Computed properties of SrB2SiO6 (R-3)

SrB2SiO6 was derived from CaB2SiO6 (R-3) by replacing Ca by Sr.

Method
Our DFT code relaxed the cell in HSE06, with our DFT code's soft PAW datasets, plane waves to 420 eV, Gaussian smearing of 0.02 eV. That geometry also served for TASK (VASP). A copy was also relaxed with r2SCAN (our DFT code) and the machine-learned potential MACE-MPA-0.

Computing times, on virtual CPUs of a shared AMD EPYC server
Method | k-points | One run
HSE06 (our DFT code) | 7×7×7 | 29 s on 4 CPUs
r2SCAN (our DFT code) | 7×7×7 | 73 s on 1 CPU
r2SCAN (Quantum ESPRESSO) | 7×7×7 | not given
TASK (VASP) | 7×7×7 | not given
DD-PBE0 (our DFT code) | 4×4×4 | 36 s on 1 CPU
HSE06+BSE (VASP) | 6×6×6 | not given
MACE-MPA-0 | n/a | under 1 s on 1 CPU
One run is the wall time to compute the 10-atom cell from scratch, at fixed geometry with those k-points, plus any analysis of its bands, orbitals and charges, which differs between methods. One run of DD-PBE0 (our DFT code) leaves out the run for its permittivity. The time of a method with +BSE in its name includes its semilocal bands and screening, but not the run whose gap it borrows.

TASK is a meta-GGA for band gaps, whose exchange depends strongly on the kinetic energy density, with LDA correlation.

Structure
Trigonal, R-3 (No. 148, hexagonal axes), with a = 4.678 Å, c = 16.124 Å
B 6c (0, 0, 0.2263)
O 18f (0.0765, 0.3232, 0.2314)
Si 3b (0, 0, 1/2)
Sr 3a (0, 0, 0)

Sr has 6 O at 2.54 Å; Si has 6 O at 1.78 Å; B has 3 O at 1.37 Å.

Stability
At 0 K, HSE06 finds no imaginary vibration at the zone centre.

Properties
Property | Method and value
Band gap (eV) | HSE06 gives 7.55, r2SCAN gives 6.38, TASK gives 7.73
Formation energy (eV/atom) | HSE06 gives −2.778, r2SCAN gives −2.895, MACE-MPA-0 gives −2.834
Volume per atom (Å³) | HSE06 gives 10.18, r2SCAN gives 10.18, MACE-MPA-0 gives 10.41
Bulk modulus (GPa) | MACE-MPA-0 gives 133
Harmonic-mean electron mass (m_e) | r2SCAN gives 1.934, TASK gives 1.999
Shear modulus (GPa) | MACE-MPA-0 gives 68
Debye temperature from elasticity (K) | MACE-MPA-0 gives 649
Highest TO phonon at Γ (cm⁻¹) | HSE06 gives 1284, r2SCAN gives 1266, MACE-MPA-0 gives 1205

In HSE06 the gap is indirect. Excitons were added by the Bethe-Salpeter equation (HSE06+BSE, in VASP), on PBEsol bands moved rigidly to the gap of HSE06. In tests, such excitons' binding energies lay up to 35% above those of published calculations. The ions are held still. In a polar crystal their screening weakens the real binding, at times severalfold if it is well under 1 eV. The equation's k-mesh and limited bands can put its refractive index 5% off, or 10% near the absorption edge. HSE06's gap is often 1 to 3 eV too narrow in a wide-gap crystal, and about 1 eV in a thin film, which puts the excitons too low by as much, and an index up to 15% too high. In HSE06+BSE, the lowest direct exciton's binding energy is 1.56 eV, the lowest bright exciton's energy is 6.79 eV and the mean refractive index at 589 nm is 1.78. The binding energy counts from the smallest direct gap, and that exciton is dark or weak. The cohesive energies that follow leave out zero-point motion and spin-orbit coupling. Auxiliary-field quantum Monte Carlo (AFQMC, in our DFT code with VASP) gives a cohesive energy of 6.44 ± 0.07 eV/atom at the HSE06 geometry, while PBEsol gives 6.79, r2SCAN gives 6.45, Hartree-Fock gives 4.58 and the RPA on Hartree-Fock's orbitals gives 6.10.